Computed properties of Hg2Cd2S3Se (P4/mmm)

This crystal was modelled from Pb2Cd2S3Se (P4/mmm; itself made from PbS by substitution) by replacing Pb by Hg.

Method
We optimised the atoms and lattice with plane-wave r2SCAN in VASP, keeping the symmetry. We then ran the hybrid HSE06 (VASP) on the result. For comparison we relaxed it with PBEsol (VASP) and the machine-learned potential MACE-MPA-0.

Computing times, on virtual CPUs of a shared Intel Xeon server
Method | k-points | One run
r2SCAN (VASP) | 6×6×6 | not given
r2SCAN (GPAW) | 6×6×6 | 81 s on 8 CPUs
PBEsol (VASP) | 6×6×6 | not given
HSE06 (VASP) | 6×6×6 | not given
MACE-MPA-0 | n/a | under 1 s on 1 CPU
One run is the wall time to compute the 8-atom cell from scratch, at fixed geometry with those k-points, plus any analysis of its bands, orbitals and charges, which differs between methods. HSE06 (VASP) takes its exact exchange from every second k-point along each axis.

A machine-learned potential finds that this structure, once disturbed, distorts and gains at least 162 meV per atom. The formation energy's elemental references include the S8 molecule. HSE06 tends to make a metal's bands too wide and its moments too large, so a GGA is often nearer to measurement. The density of states is a broadened average over interpolated bands, and can be 20% or more from the value at the Fermi level itself.

Properties
Formation energy (eV/atom): r2SCAN gives −0.366, PBEsol gives −0.282, MACE-MPA-0 gives −0.242
Volume per atom (Å³): r2SCAN gives 21.45, PBEsol gives 20.76, MACE-MPA-0 gives 22.17
Bulk modulus (GPa): MACE-MPA-0 gives 65
Density of states at E_F (states/eV per atom): r2SCAN gives 0.23, HSE06 gives 0.13, PBEsol gives 0.27

It has no band gap in r2SCAN. It has none in HSE06 either. In GPAW, r2SCAN gives a formation energy of −0.409 eV/atom.

Stability
At 0 K, MACE-MPA-0 finds it unstable, with imaginary vibration in a supercell of 64 atoms (down to 121i cm⁻¹).

Structure
The crystal is tetragonal (P4/mmm). Its primitive cell in fractional coordinates:
a, b, c = 5.535, 5.535, 5.601 Å; α, β, γ = 90°, 90°, 90°
S 0.5 0 0.5
S 0.5 0.5 0
S 0 0.5 0.5
Se 0 0 0
Cd 0.5 0.5 0.5
Cd 0 0 0.5
Hg 0 0.5 0
Hg 0.5 0 0